Relaxed structures: VMo2CrO6

One point defect at a time was put into VMo2CrO6: V vacancy; Mo interstitial. The perfect cell has 40 atoms. Its lattice was held, and the atoms relaxed.

A neutral V vacancy in VMo2CrO6 (R3), 40-atom cell, spin-polarized, relaxed in PBEsol:
{"group": "R3", "cell": {"a": 9.229, "c": 15.672}, "sites": [["Cr", "3a", 0, 0, 0.0093], ["Cr", "9b", 0.1665, 0.8312, 0.3461], ["Mo", "3a", 0, 0, 0.1819], ["Mo", "3a", 0, 0, 0.6804], ["Mo", "9b", 0.1626, 0.8282, 0.5213], ["Mo", "9b", 0.1723, 0.3546, 0.0208], ["O", "9b", 0.0002, 0.6655, 0.4318], ["O", "9b", 0.0025, 0.8359, 0.2656], ["O", "9b", 0.0029, 0.3407, 0.9324], ["O", "9b", 0.0093, 0.829, 0.605], ["O", "9b", 0.0142, 0.8436, 0.9337], ["O", "9b", 0.0142, 0.1781, 0.434], ["O", "9b", 0.167, 0.4997, 0.7599], ["O", "9b", 0.167, 0.0022, 0.7652], ["V", "9b", 0.0008, 0.4996, 0.5103]]}

A neutral Mo interstitial in VMo2CrO6 (R3), 40-atom cell, spin-polarized, relaxed in PBEsol:
{"group": "R3", "cell": {"a": 9.229, "c": 15.672}, "sites": [["Cr", "3a", 0, 0, 0.0243], ["Cr", "9b", 0.1642, 0.8305, 0.343], ["Mo", "3a", 0, 0, 0.1892], ["Mo", "3a", 0, 0, 0.6737], ["Mo", "3a", 0, 0, 0.8495], ["Mo", "9b", 0.1655, 0.3363, 0.0216], ["Mo", "9b", 0.1692, 0.3416, 0.5184], ["O", "9b", 0.0021, 0.6643, 0.4317], ["O", "9b", 0.0024, 0.3384, 0.9331], ["O", "9b", 0.0104, 0.1746, 0.7584], ["O", "9b", 0.012, 0.1691, 0.4301], ["O", "9b", 0.1643, 0.4966, 0.77], ["O", "9b", 0.1647, 0.6672, 0.9345], ["O", "9b", 0.1651, 0.1608, 0.9422], ["O", "9b", 0.1666, 0.6724, 0.2594], ["V", "3a", 0, 0, 0.5073], ["V", "9b", 0.1669, 0.8326, 0.8459]]}
